Relaxed structures: Mg5In

One point defect at a time was put into Mg5In: Mg vacancy (next to 2 In and 10 Mg); Mg vacancy (next to 3 In and 9 Mg). The perfect cell has 36 atoms. Its lattice was held, and the atoms relaxed.

A neutral Mg vacancy (next to 2 In and 10 Mg) in Mg5In (P-62m), 36-atom cell, relaxed in PBE (VASP):
{"group": "Amm2", "cell": {"a": 10.306, "b": 9.624, "c": 16.669}, "sites": [["In", "4c", 0.2488, 0, 0.6677], ["In", "4c", 0.2495, 0, 0.9982], ["In", "4c", 0.2512, 0, 0.3333], ["Mg", "2a", 0, 0, 0.1111], ["Mg", "2a", 0, 0, 0.4459], ["Mg", "2b", 0.5, 0, 0.1099], ["Mg", "2b", 0.5, 0, 0.4437], ["Mg", "2b", 0.5, 0, 0.7773], ["Mg", "4d", 0, 0.1636, 0.6157], ["Mg", "4d", 0, 0.1659, 0.2795], ["Mg", "4d", 0, 0.1673, 0.9452], ["Mg", "4e", 0.5, 0.1655, 0.6106], ["Mg", "4e", 0.5, 0.1668, 0.9434], ["Mg", "4e", 0.5, 0.167, 0.2779], ["Mg", "8f", 0.2441, 0.1637, 0.8311], ["Mg", "8f", 0.2498, 0.1673, 0.5002], ["Mg", "8f", 0.25, 0.167, 0.1666]]}

A neutral Mg vacancy (next to 3 In and 9 Mg) in Mg5In (P-62m), 36-atom cell, relaxed in PBE (VASP):
{"group": "P-6", "cell": {"a": 9.624, "c": 10.306}, "sites": [["In", "3j", 0.3341, 0.0012, 0], ["In", "3k", 0.0021, 0.3326, 0.5], ["Mg", "1a", 0, 0, 0], ["Mg", "1b", 0, 0, 0.5], ["Mg", "1c", "1/3", "2/3", 0], ["Mg", "1d", "1/3", "2/3", 0.5], ["Mg", "1e", "2/3", "1/3", 0], ["Mg", "3j", 0.3337, 0.3327, 0], ["Mg", "3k", 0.3423, 0.3346, 0.5], ["Mg", "6l", 0.11, 0.5541, 0.2498], ["Mg", "6l", 0.1109, 0.8878, 0.2499], ["Mg", "6l", 0.4473, 0.2209, 0.2533]]}
